Relaxed structures: NiCu5

Films of NiCu5 with (010) faces were cut to different thicknesses. Each has the bulk's composition, and bare surfaces. The in-plane lattice was held at the bulk's, and all atoms relaxed.

NiCu5 (C2/m), relaxed in PBE (Quantum ESPRESSO):
{"group": "C2/m", "cell": {"a": 8.016, "b": 3.616, "c": 5.085, "beta": 108.01}, "sites": [["Cu", "2a", 0, 0, 0], ["Cu", "4i", 0.1652, 0.5, 0.831], ["Cu", "4i", 0.1669, 0.5, 0.3349], ["Ni", "2c", 0, 0, 0.5]]}

The (010) surface of NiCu5 (C2/m), 3.6 Å film, relaxed in PBE (Quantum ESPRESSO):
12
Lattice="5.0857 0 0 -2.4781 7.6245 0 0 0 14.8115" pbc="T T F"
Cu 1.279 1.308 6.514
Cu 3.833 1.273 6.512
Cu 1.328 6.316 6.514
Cu -1.226 6.351 6.512
Cu -1.239 3.812 6.551
Ni 1.304 3.812 6.655
Ni 2.543 0 8.157
Cu 0 0 8.26
Cu 0.014 2.539 8.299
Cu 2.567 2.504 8.298
Cu 0.04 5.12 8.298
Cu 2.594 5.086 8.299

The (010) surface of NiCu5 (C2/m), 5.4 Å film, relaxed in PBE (Quantum ESPRESSO):
18
Lattice="5.0857 0 0 -2.4781 7.6245 0 0 0 16.6229" pbc="T T F"
Cu 1.285 1.286 6.536
Cu 3.82 1.265 6.541
Cu -1.239 3.812 6.5
Cu 1.323 6.339 6.536
Cu -1.213 6.36 6.541
Ni 1.304 3.812 6.569
Cu 0 0 8.311
Ni 2.543 0 8.311
Cu 2.56 2.544 8.311
Cu 0.023 2.563 8.311
Cu 0.047 5.08 8.311
Cu 2.585 5.061 8.311
Cu 1.285 1.286 10.087
Cu 3.82 1.265 10.082
Cu -1.239 3.812 10.123
Ni 1.304 3.812 10.054
Cu 1.323 6.339 10.087
Cu -1.213 6.36 10.082

The (010) surface of NiCu5 (C2/m), 7.2 Å film, relaxed in PBE (Quantum ESPRESSO):
24
Lattice="5.0857 0 0 -2.4781 7.6245 0 0 0 18.4344" pbc="T T F"
Cu 1.284 1.297 6.529
Cu 3.824 1.271 6.538
Cu -1.239 3.812 6.515
Cu 1.324 6.327 6.529
Cu -1.216 6.353 6.538
Ni 1.304 3.812 6.59
Cu 0 0 8.288
Ni 2.543 0 8.263
Cu 2.56 2.54 8.312
Cu 0.026 2.559 8.312
Cu 0.048 5.084 8.312
Cu 2.582 5.065 8.312
Cu 1.287 1.272 10.123
Cu 3.821 1.253 10.123
Cu -1.239 3.812 10.146
Cu -1.213 6.372 10.123
Cu 1.321 6.353 10.123
Ni 1.304 3.812 10.172
Ni 2.543 0 11.845
Cu 0 0 11.919
Cu 0.023 2.541 11.897
Cu 2.563 2.515 11.906
Cu 0.045 5.11 11.906
Cu 2.585 5.083 11.897
